Relaxed structures: PdNi3GeSi

Films of PdNi3GeSi with (010) faces were cut to different thicknesses. Each has the bulk's composition, and bare surfaces. Indices refer to the conventional cell of the ordered crystal (P21/m). The in-plane lattice was held at the bulk's, and all atoms relaxed.

The (010) surface of PdNi3GeSi (P21/m), 3.8 Å film, relaxed in PBE (VASP):
12
Lattice="7.8482 -0.015 0 -0.0747 5.0627 0 0 0 14.8776" pbc="T T F"
Ni 0.456 3.8 6.111
Ge 0.291 1.283 6.249
Si 2.729 3.838 6.443
Pd 3.503 1.278 6.721
Ni 6.212 2.543 6.926
Ni 6.2 4.987 6.926
Ni 1.573 0.06 7.952
Ni 1.562 2.505 7.951
Pd 4.271 3.77 8.157
Si 5.044 1.21 8.435
Ge 7.482 3.765 8.628
Ni 7.318 1.248 8.767

The (010) surface of PdNi3GeSi (P21/m), 5.6 Å film, relaxed in PBE (VASP):
18
Lattice="7.8482 -0.015 0 -0.0747 5.0627 0 0 0 16.7552" pbc="T T F"
Pd 3.035 0.779 6.3
Ge 0.479 0.856 6.322
Si 3.323 3.271 6.368
Ni 0.982 3.315 6.554
Ni 5.635 2.903 6.78
Ni 6.009 0.442 6.879
Si 4.61 1.66 8.378
Ni 7.575 1.812 8.378
Ni 2.331 2.353 8.378
Ge 7.121 4.083 8.378
Pd 4.084 4.355 8.378
Ni 1.493 4.98 8.378
Ni 6.009 0.442 9.876
Ni 5.635 2.903 9.976
Ni 0.982 3.315 10.201
Ge 0.479 0.856 10.433
Si 3.323 3.271 10.388
Pd 3.035 0.779 10.455

The (010) surface of PdNi3GeSi (P21/m), 7.5 Å film, relaxed in PBE (VASP):
24
Lattice="7.8482 -0.015 0 -0.0747 5.0627 0 0 0 18.6328" pbc="T T F"
Ge 0.631 0.885 6.296
Si 3.18 3.254 6.532
Ni 0.826 3.386 6.495
Ni 6.119 0.181 6.597
Pd 3.301 0.755 6.644
Ni 5.499 2.693 6.583
Ge 7.015 3.932 8.243
Si 5.107 1.333 8.315
Ni 7.439 1.622 8.328
Ni 2 2.418 8.429
Ni 1.482 4.885 8.476
Pd 4.266 3.983 8.555
Pd 3.507 1.065 10.078
Ni 6.292 0.163 10.156
Ni 5.773 2.63 10.204
Ni 0.334 3.425 10.305
Si 2.667 3.714 10.317
Ge 0.759 1.116 10.39
Ni 2.275 2.355 12.049
Pd 4.472 4.292 11.989
Ni 1.655 4.866 12.036
Ni 6.947 1.662 12.138
Si 4.594 1.794 12.101
Ge 7.143 4.163 12.337
